Be2CdZn2S5 (R3m)

This crystal was built from Be2CdZn2Se5 (R3m; itself made from CdZn4Se5 by substitution) by replacing Se by S.

Method
r2SCAN: meta-GGA DFT (our DFT code), gave the structure
HSE06: hybrid DFT (our DFT code), at the r2SCAN geometry
PBEsol: plane-wave DFT (our DFT code), relaxed for itself

Computing times, on virtual CPUs of a shared AMD EPYC server
Method | k-points | One run
r2SCAN (our DFT code) | 7×7×7 | 79 s on 1 CPU
PBEsol (our DFT code) | 7×7×7 | 59 s on 1 CPU
r2SCAN+SOC (our DFT code) | 7×7×7 | 2.8 min on 2 CPUs
DD-r2SCANH (VASP) | 4×4×4 | not given
HSE06 (our DFT code) | 4×4×4 | 56 s on 2 CPUs
One run is the wall time to compute the 10-atom cell from scratch, at fixed geometry with those k-points, plus any analysis of its bands, orbitals and charges, which differs between methods. One run of DD-r2SCANH (VASP) leaves out the run for its permittivity. Semilocal runs correct the energies, forces and stresses of HSE06 (our DFT code) for a coarse k-mesh, and a single run's time leaves them out.

The formation energy's elemental references include the S8 molecule. The HSE06 k-mesh is coarse, which can put its gap about 0.05 eV off.

Structure
The crystal is trigonal (R3m). Its primitive cell in extended XYZ format, in Å:
10
Lattice="-3.7161 0 0 1.8581 -3.2183 0 1.8581 1.0728 15.4769" pbc="T T T"
Be 1.858 -1.073 12.24
Be -1.858 -1.073 3.193
Zn 0 0 9.308
Zn 0 -2.146 6.142
S 0 -2.146 12.875
S 1.858 -1.073 10.162
S 0 0 7.005
S 0 -2.146 3.826
S -1.858 -1.073 1.119
Cd 0 -2.146 15.383

Be has 4 S at 2.07 to 2.24 Å; Zn has 4 S at 2.30 to 2.32 Å; Cd has 4 S at 2.46 to 2.51 Å.

Properties
Property | Method and value
Band gap (eV) | r2SCAN gives 2.65, HSE06 gives 3.22, PBEsol gives 2.10
Formation energy (eV/atom) | r2SCAN gives −0.971, PBEsol gives −0.822
Volume per atom (Å³) | r2SCAN gives 18.51, PBEsol gives 18.12
Mean static permittivity | r2SCAN gives 8.6, PBEsol gives 8.9
Harmonic-mean electron mass (m_e) | r2SCAN gives 0.266, HSE06 gives 0.265, PBEsol gives 0.229
Harmonic-mean hole mass (m_e) | r2SCAN gives 0.71, HSE06 gives 0.69, PBEsol gives 0.65

In r2SCAN the gap is direct; the valence edge is mainly S p.

Stability
At 0 K, r2SCAN finds no imaginary vibration at the zone centre.